Relaxed structures: TaPd

In TaPd, one Ta atom in 16 was replaced by Al, Ga or As. All runs used one cell of 32 atoms, in which the atoms and the lattice relaxed.

Al substituting for Ta in TaPd (P4/nmm), 1 in 16, relaxed in r2SCAN:
{"group": "I4mm", "cell": {"a": 9.247, "c": 12.183}, "sites": [["Al", "2a", 0, 0, 0.7958], ["Pd", "2a", 0, 0, 0.0608], ["Pd", "2a", 0, 0, 0.5575], ["Pd", "4b", 0, 0.5, 0.0601], ["Pd", "8c", 0.2492, 0.2492, 0.5602], ["Pd", "8d", 0, 0.2494, 0.6917], ["Pd", "8d", 0, 0.2501, 0.1907], ["Ta", "2a", 0, 0, 0.3021], ["Ta", "4b", 0, 0.5, 0.3039], ["Ta", "8c", 0.2473, 0.2473, 0.8034], ["Ta", "8d", 0, 0.2472, 0.9461], ["Ta", "8d", 0, 0.25, 0.4469]]}

Al substituting for Ta in TaPd (P4/nmm), 1 in 16, relaxed in PBEsol:
{"group": "I4mm", "cell": {"a": 9.229, "c": 12.027}, "sites": [["Al", "2a", 0, 0, 0.7953], ["Pd", "2a", 0, 0, 0.0614], ["Pd", "2a", 0, 0, 0.5577], ["Pd", "4b", 0, 0.5, 0.0605], ["Pd", "8c", 0.2492, 0.2492, 0.5607], ["Pd", "8d", 0, 0.2496, 0.6911], ["Pd", "8d", 0, 0.2502, 0.1903], ["Ta", "2a", 0, 0, 0.302], ["Ta", "4b", 0, 0.5, 0.304], ["Ta", "8c", 0.2475, 0.2475, 0.8034], ["Ta", "8d", 0, 0.2474, 0.9463], ["Ta", "8d", 0, 0.25, 0.4469]]}

Al substituting for Ta in TaPd (P4/nmm), 1 in 16, relaxed in r2SCAN+SOC:
{"group": "I4mm", "cell": {"a": 9.241, "c": 12.188}, "sites": [["Al", "2a", 0, 0, 0.7959], ["Pd", "2a", 0, 0, 0.0607], ["Pd", "2a", 0, 0, 0.5574], ["Pd", "4b", 0, 0.5, 0.0601], ["Pd", "8c", 0.2493, 0.2493, 0.5602], ["Pd", "8d", 0, 0.2494, 0.6917], ["Pd", "8d", 0, 0.2501, 0.1907], ["Ta", "2a", 0, 0, 0.3022], ["Ta", "4b", 0, 0.5, 0.3039], ["Ta", "8c", 0.2473, 0.2473, 0.8033], ["Ta", "8d", 0, 0.2472, 0.9462], ["Ta", "8d", 0, 0.25, 0.4469]]}

Al substituting for Ta in TaPd (P4/nmm), 1 in 16, relaxed in HSE06:
{"group": "I4mm", "cell": {"a": 9.223, "c": 12.219}, "sites": [["Al", "2a", 0, 0, 0.795], ["Pd", "2a", 0, 0, 0.0606], ["Pd", "2a", 0, 0, 0.5575], ["Pd", "4b", 0, 0.5, 0.0599], ["Pd", "8c", 0.2491, 0.2491, 0.5602], ["Pd", "8d", 0, 0.2493, 0.6919], ["Pd", "8d", 0, 0.2502, 0.1906], ["Ta", "2a", 0, 0, 0.3018], ["Ta", "4b", 0, 0.5, 0.3037], ["Ta", "8c", 0.2474, 0.2474, 0.8032], ["Ta", "8d", 0, 0.247, 0.9463], ["Ta", "8d", 0, 0.25, 0.4473]]}

Ga substituting for Ta in TaPd (P4/nmm), 1 in 16, relaxed in r2SCAN:
{"group": "I4mm", "cell": {"a": 9.248, "c": 12.18}, "sites": [["Ga", "2a", 0, 0, 0.7991], ["Pd", "2a", 0, 0, 0.0616], ["Pd", "2a", 0, 0, 0.5569], ["Pd", "4b", 0, 0.5, 0.06], ["Pd", "8c", 0.2492, 0.2492, 0.5601], ["Pd", "8d", 0, 0.25, 0.6915], ["Pd", "8d", 0, 0.2502, 0.1906], ["Ta", "2a", 0, 0, 0.3019], ["Ta", "4b", 0, 0.5, 0.304], ["Ta", "8c", 0.2474, 0.2474, 0.8032], ["Ta", "8d", 0, 0.2471, 0.946], ["Ta", "8d", 0, 0.2501, 0.4468]]}

Ga substituting for Ta in TaPd (P4/nmm), 1 in 16, relaxed in PBEsol:
{"group": "I4mm", "cell": {"a": 9.229, "c": 12.024}, "sites": [["Ga", "2a", 0, 0, 0.7987], ["Pd", "2a", 0, 0, 0.0622], ["Pd", "2a", 0, 0, 0.5571], ["Pd", "4b", 0, 0.5, 0.0605], ["Pd", "8c", 0.2493, 0.2493, 0.5605], ["Pd", "8d", 0, 0.25, 0.691], ["Pd", "8d", 0, 0.2503, 0.1901], ["Ta", "2a", 0, 0, 0.3017], ["Ta", "4b", 0, 0.5, 0.304], ["Ta", "8c", 0.2477, 0.2477, 0.8032], ["Ta", "8d", 0, 0.2473, 0.9462], ["Ta", "8d", 0, 0.2501, 0.4468]]}

Ga substituting for Ta in TaPd (P4/nmm), 1 in 16, relaxed in r2SCAN+SOC:
{"group": "I4mm", "cell": {"a": 9.242, "c": 12.184}, "sites": [["Ga", "2a", 0, 0, 0.7993], ["Pd", "2a", 0, 0, 0.0615], ["Pd", "2a", 0, 0, 0.5568], ["Pd", "4b", 0, 0.5, 0.06], ["Pd", "8c", 0.2493, 0.2493, 0.56], ["Pd", "8d", 0, 0.25, 0.6915], ["Pd", "8d", 0, 0.2502, 0.1906], ["Ta", "2a", 0, 0, 0.3019], ["Ta", "4b", 0, 0.5, 0.304], ["Ta", "8c", 0.2475, 0.2475, 0.8031], ["Ta", "8d", 0, 0.2472, 0.946], ["Ta", "8d", 0, 0.2501, 0.4468]]}

Ga substituting for Ta in TaPd (P4/nmm), 1 in 16, relaxed in HSE06:
{"group": "I4mm", "cell": {"a": 9.224, "c": 12.217}, "sites": [["Ga", "2a", 0, 0, 0.7982], ["Pd", "2a", 0, 0, 0.0612], ["Pd", "2a", 0, 0, 0.557], ["Pd", "4b", 0, 0.5, 0.0598], ["Pd", "8c", 0.2492, 0.2492, 0.5601], ["Pd", "8d", 0, 0.2502, 0.6916], ["Pd", "8d", 0, 0.2502, 0.1905], ["Ta", "2a", 0, 0, 0.3015], ["Ta", "4b", 0, 0.5, 0.3038], ["Ta", "8c", 0.2475, 0.2475, 0.803], ["Ta", "8d", 0, 0.2472, 0.9463], ["Ta", "8d", 0, 0.25, 0.4472]]}

As substituting for Ta in TaPd (P4/nmm), 1 in 16, relaxed in r2SCAN:
{"group": "I4mm", "cell": {"a": 9.255, "c": 12.172}, "sites": [["As", "2a", 0, 0, 0.802], ["Pd", "2a", 0, 0, 0.0645], ["Pd", "2a", 0, 0, 0.5542], ["Pd", "4b", 0, 0.5, 0.0602], ["Pd", "8c", 0.25, 0.25, 0.5598], ["Pd", "8d", 0, 0.2494, 0.6916], ["Pd", "8d", 0, 0.2503, 0.1903], ["Ta", "2a", 0, 0, 0.3025], ["Ta", "4b", 0, 0.5, 0.3036], ["Ta", "8c", 0.249, 0.249, 0.8034], ["Ta", "8d", 0, 0.2468, 0.9455], ["Ta", "8d", 0, 0.2514, 0.4467]]}

As substituting for Ta in TaPd (P4/nmm), 1 in 16, relaxed in PBEsol:
{"group": "I4mm", "cell": {"a": 9.23, "c": 12.027}, "sites": [["As", "2a", 0, 0, 0.801], ["Pd", "2a", 0, 0, 0.0653], ["Pd", "2a", 0, 0, 0.5545], ["Pd", "4b", 0, 0.5, 0.0606], ["Pd", "8c", 0.25, 0.25, 0.5603], ["Pd", "8d", 0, 0.2489, 0.6912], ["Pd", "8d", 0, 0.2504, 0.1898], ["Ta", "2a", 0, 0, 0.3025], ["Ta", "4b", 0, 0.5, 0.3035], ["Ta", "8c", 0.2492, 0.2492, 0.8034], ["Ta", "8d", 0, 0.2466, 0.9457], ["Ta", "8d", 0, 0.2514, 0.4468]]}

As substituting for Ta in TaPd (P4/nmm), 1 in 16, relaxed in r2SCAN+SOC:
{"group": "I4mm", "cell": {"a": 9.249, "c": 12.178}, "sites": [["As", "2a", 0, 0, 0.8021], ["Pd", "2a", 0, 0, 0.0645], ["Pd", "2a", 0, 0, 0.5543], ["Pd", "4b", 0, 0.5, 0.0602], ["Pd", "8c", 0.2499, 0.2499, 0.5598], ["Pd", "8d", 0, 0.2493, 0.6916], ["Pd", "8d", 0, 0.2504, 0.1902], ["Ta", "2a", 0, 0, 0.3023], ["Ta", "4b", 0, 0.5, 0.3035], ["Ta", "8c", 0.2491, 0.2491, 0.8033], ["Ta", "8d", 0, 0.2468, 0.9456], ["Ta", "8d", 0, 0.2513, 0.4468]]}

As substituting for Ta in TaPd (P4/nmm), 1 in 16, relaxed in HSE06:
{"group": "I4mm", "cell": {"a": 9.228, "c": 12.203}, "sites": [["As", "2a", 0, 0, 0.8013], ["Pd", "2a", 0, 0, 0.0639], ["Pd", "2a", 0, 0, 0.5542], ["Pd", "4b", 0, 0.5, 0.0605], ["Pd", "8c", 0.2497, 0.2497, 0.0597], ["Pd", "8d", 0, 0.2478, 0.692], ["Pd", "8d", 0, 0.2501, 0.1903], ["Ta", "2a", 0, 0, 0.3021], ["Ta", "4b", 0, 0.5, 0.3031], ["Ta", "8c", 0.2489, 0.2489, 0.803], ["Ta", "8d", 0, 0.2468, 0.9457], ["Ta", "8d", 0, 0.2514, 0.4471]]}
